TiNb5Ir2 (P-4m2)

The starting structure is a calculated one from the Open Quantum Materials Database.

Method
Structure relaxed by r2SCAN in the program VASP. Also run on that structure: the hybrid HSE06 (VASP). Relaxed separately: PBEsol (VASP) and the machine-learned potential SevenNet-l3i5.

Computing times, on virtual CPUs of a shared Intel Xeon server
Method | k-points | One run
r2SCAN (VASP) | 8×8×8 | not given
r2SCAN (GPAW) | 8×8×8 | 3.8 min on 8 CPUs
PBEsol (VASP) | 8×8×8 | not given
HSE06 (VASP) | 6×6×6 | not given
SevenNet-l3i5 | n/a | under 1 s on 1 CPU
One run is the wall time to compute the 8-atom cell from scratch, at fixed geometry with those k-points, plus any analysis of its bands, orbitals and charges, which differs between methods. HSE06 (VASP) takes its exact exchange from every second k-point along each axis.

HSE06 tends to make a metal's bands too wide and its moments too large, so a GGA is often nearer to measurement. The density of states is a broadened average over interpolated bands, and can be 20% or more from the value at the Fermi level itself.

Structure
data_TiNb5Ir2
_symmetry_space_group_name_H-M 'P-4m2'
_symmetry_Int_Tables_number 115
_cell_length_a 5.127
_cell_length_b 5.127
_cell_length_c 5.111
_cell_angle_alpha 90
_cell_angle_beta 90
_cell_angle_gamma 90
loop_
_atom_site_label
_atom_site_fract_x
_atom_site_fract_y
_atom_site_fract_z
Ti1 0 0 0
Nb1 0 0 0.5
Nb2 0.5 0.2496 0.2465
Ir1 0 0.5 0.2506

Properties
Formation energy (eV/atom): r2SCAN gives −0.544, PBEsol gives −0.484, SevenNet-l3i5 gives −0.438
Volume per atom (Å³): r2SCAN gives 16.79, PBEsol gives 16.41, SevenNet-l3i5 gives 17.18
Bulk modulus (GPa): SevenNet-l3i5 gives 217
Density of states at E_F (states/eV per atom): r2SCAN gives 0.57, HSE06 gives 0.39, PBEsol gives 0.66

It has no band gap in r2SCAN. It has none in HSE06 either.

Stability
At 0 K, SevenNet-l3i5 finds no imaginary vibration in a supercell of 64 atoms.